Crystal record: IrGe (P213)

IrGe was derived from RuGe (P213) by replacing Ru by Ir.

Method
Structure relaxed by r2SCAN in our DFT code. Relaxed separately: the hybrid HSE06 (our DFT code), PBEsol (our DFT code) and the machine-learned potential PET-MAD-S 1.6.

Computing times, on virtual CPUs of a shared AMD EPYC server
Method | k-points | One run
r2SCAN (our DFT code) | 7×7×7 | 36 s on 1 CPU
r2SCAN (GPAW) | 7×7×7 | not given
PBEsol (our DFT code) | 7×7×7 | 20 s on 1 CPU
rSCAN (GPAW) | 7×7×7 | not given
TM (VASP) | 7×7×7 | not given
HSE06 (our DFT code) | 7×7×7 | 61 s on 6 CPUs
HISS (our DFT code) | 7×7×7 | 65 s on 6 CPUs
PET-MAD-S 1.6 | n/a | under 1 s on 1 CPU
One run is the wall time to compute the 8-atom cell from scratch, at fixed geometry with those k-points, plus any analysis of its bands, orbitals and charges, which differs between methods.

HSE06 tends to make a metal's bands too wide and its moments too large, so a GGA is often nearer to measurement. The density of states is a broadened average over interpolated bands, and can be 20% or more from the value at the Fermi level itself.

Properties
Property | r2SCAN | HSE06 | PBEsol | PET-MAD-S 1.6
Formation energy (eV/atom) | −0.132 | −0.291 | −0.194 | −0.163
Volume per atom (Å³) | 14.54 | 14.33 | 14.39 | 14.69
Bulk modulus (GPa) | n/a | 239 | 229 | 188
Density of states at E_F (states/eV per atom) | 0.17 | 0.10 | 0.17 | n/a
Shear modulus (GPa) | n/a | 64 | 59 | 59
Debye temperature from elasticity (K) | n/a | 282 | 271 | 272
Highest phonon at Γ (cm⁻¹) | 221 | 228 | 224 | 216

It has no band gap in r2SCAN, and the states at the Fermi level are mainly Ir d. It has none in HSE06 or HISS either. Local-orbital optB88-vdW in the program CP2K disagrees on the formation energy, giving 0.036 eV/atom.

Experiment
A sample of this composition has been made, with a cell that fits Pnma (Hirai et al., 2013).

Stability
At 0 K, r2SCAN finds no imaginary vibration at the zone centre.

Structure
data_IrGe
_symmetry_space_group_name_H-M 'P213'
_symmetry_Int_Tables_number 198
_cell_length_a 4.882
_cell_length_b 4.882
_cell_length_c 4.882
_cell_angle_alpha 90
_cell_angle_beta 90
_cell_angle_gamma 90
loop_
_atom_site_label
_atom_site_fract_x
_atom_site_fract_y
_atom_site_fract_z
Ge1 0.1641 0.8359 0.3359
Ir1 0.3309 0.3309 0.3309